Relaxed structures: In2Al2N3P

One point defect at a time was put into strained In2Al2N3P: N vacancy (site 1 of 3); In vacancy (next to 2 N and 2 P); Al-on-In antisite (next to 2 N and 2 P). The perfect cell has 32 atoms. Its lattice was held, and the atoms relaxed.

In2Al2N3P (Pm), under -2.4% of biaxial strain in the (001) plane (on the ordered crystal's own axes), relaxed in PBEsol (Quantum ESPRESSO):
{"group": "Pm", "cell": {"a": 5.666, "b": 3.344, "c": 6.144, "beta": 90.93}, "sites": [["Al", "1a", 0.0529, 0, 0.8295], ["Al", "1b", 0.987, 0.5, 0.3313], ["In", "1a", 0.4784, 0, 0.1961], ["In", "1b", 0.4764, 0.5, 0.6282], ["N", "1a", 0.0956, 0, 0.1758], ["N", "1b", 0.1002, 0.5, 0.6557], ["N", "1b", 0.6557, 0.5, 0.3338], ["P", "1a", 0.6537, 0, 0.8498]]}

A neutral N vacancy (site 1 of 3) in In2Al2N3P (Pm), under -2.4% of biaxial strain in the (001) plane (on the ordered crystal's own axes), 32-atom cell, relaxed in PBEsol (Quantum ESPRESSO):
31
Lattice="0 -5.5784 -6.1315 0 5.7528 -6.1548 6.6881 -5.6656 0.0117" pbc="T T T"
N 0 0.647 -11.303
In 3.259 -2.911 -11.075
Al 5.05 -5.656 -10.36
Al 1.638 0.01 -10.372
N 1.661 -1.868 -10.194
In 4.959 -2.968 -8.501
N 4.989 -5.12 -8.406
N 1.699 0.546 -8.418
N 1.727 -4.999 -8.251
In 1.335 -2.786 -8.275
Al 0 0.199 -7.631
P 0 3.765 -7.265
Al 3.333 -5.358 -7.189
Al 3.355 0.307 -7.201
P 3.239 -1.994 -7.114
In 0 -2.81 -5.269
P 0 0.428 -5.267
N 3.276 -5.151 -5.111
N 3.412 0.515 -5.123
In 0 2.893 -5.073
In 3.429 -2.998 -4.932
N 4.997 -7.695 -4.169
N 1.691 -2.029 -4.18
N 5.027 -1.955 -4.051
Al 4.768 -5.829 -3.983
Al 1.92 -0.163 -3.995
In 1.729 -3.055 -2.358
N 4.961 -5.086 -2.108
In 5.353 -2.874 -2.131
Al 0 0.272 -1.097
P 3.45 -2.081 -0.971

A neutral In vacancy (next to 2 N and 2 P) in In2Al2N3P (Pm), under -2.4% of biaxial strain in the (001) plane (on the ordered crystal's own axes), 32-atom cell, spin-polarized, relaxed in PBEsol (Quantum ESPRESSO):
31
Lattice="0 -5.5784 -6.1315 0 5.7528 -6.1548 6.6881 -5.6656 0.0117" pbc="T T T"
N 6.687 -4.888 -11.2
In 3.257 -2.828 -10.94
Al 5.043 -5.584 -10.243
N 1.672 -1.692 -10.175
Al 1.672 0.197 -10.237
In 4.862 -2.887 -8.413
N 5.025 -5.021 -8.233
N 1.672 0.799 -8.241
P 0.579 -2.005 -7.375
P 2.765 -2.005 -7.375
Al 3.28 -5.255 -7.179
Al 0.035 0.331 -7.195
Al 3.309 0.331 -7.195
P 3.554 -7.55 -6.957
P 6.478 -1.884 -6.968
N 3.345 -4.976 -5.057
In 0.004 -2.77 -5.064
In 3.34 -2.77 -5.064
N 0.002 0.579 -5.056
N 3.342 0.579 -5.056
In 0.088 2.75 -4.808
N 5.024 -7.573 -4.077
Al 4.989 -5.672 -4.1
N 1.672 -1.905 -4.061
N 5.008 -1.908 -4.089
Al 1.672 -0.011 -3.988
In 5.17 -2.974 -2.27
In 1.672 -2.785 -2.161
N 5.008 -5.109 -2.09
N 1.672 0.483 -2.075
Al 0.064 0.323 -1.048

A neutral Al-on-In antisite (next to 2 N and 2 P) in In2Al2N3P (Pm), under -2.4% of biaxial strain in the (001) plane (on the ordered crystal's own axes), 32-atom cell, relaxed in PBEsol (Quantum ESPRESSO):
32
Lattice="0 -5.5784 -6.1315 0 5.7528 -6.1548 6.6881 -5.6656 0.0117" pbc="T T T"
N 0.02 0.704 -11.171
In 3.341 -2.805 -11.061
Al 5.036 -5.596 -10.245
Al 1.672 0.027 -10.204
N 1.672 -1.907 -10.056
Al 1.672 -2.888 -8.492
In 5.089 -2.816 -8.386
N 5.041 -4.975 -8.254
N 1.672 -4.781 -8.342
N 1.672 0.669 -8.225
Al 6.682 -5.363 -7.178
Al 3.333 -5.159 -7.223
P 0.121 -2.005 -7.167
P 3.223 -2.005 -7.167
Al 3.351 0.303 -7.19
P 3.316 -7.427 -6.999
P 0.028 3.904 -7.023
N 6.674 -5.069 -5.095
N 3.358 0.597 -5.106
N 3.324 -5.049 -5.016
In 0.016 -2.865 -4.946
In 3.328 -2.865 -4.946
In 0.003 2.773 -4.929
N 5.029 -7.567 -4.077
Al 4.996 -5.683 -4.102
N 1.672 -1.877 -4.052
N 5.003 -1.902 -4.088
Al 1.672 0.004 -4.133
In 1.672 -2.938 -2.229
In 4.943 -2.903 -2.243
N 4.991 -5.063 -2.11
Al 0.011 0.419 -1.092
